Relaxed structures: ZrO2

In ZrO2, every Zr atom was replaced by Ti, Sn or Hf. Each began in the structure of ZrO2, and the atoms and the lattice relaxed within its symmetry.

SnO2 (Fm-3m), unstable to distortion according to a learned potential, relaxed in PBE (GPAW):
{"group": "Fm-3m", "cell": {"a": 5.129}, "sites": [["O", "8c", 0.25, 0.25, 0.25], ["Sn", "4a", 0, 0, 0]]}

TiO2 (Fm-3m), held on the lattice of ZrO2, relaxed in PBE (GPAW):
{"group": "Fm-3m", "cell": {"a": 5.102}, "sites": [["O", "8c", 0.25, 0.25, 0.25], ["Ti", "4a", 0, 0, 0]]}
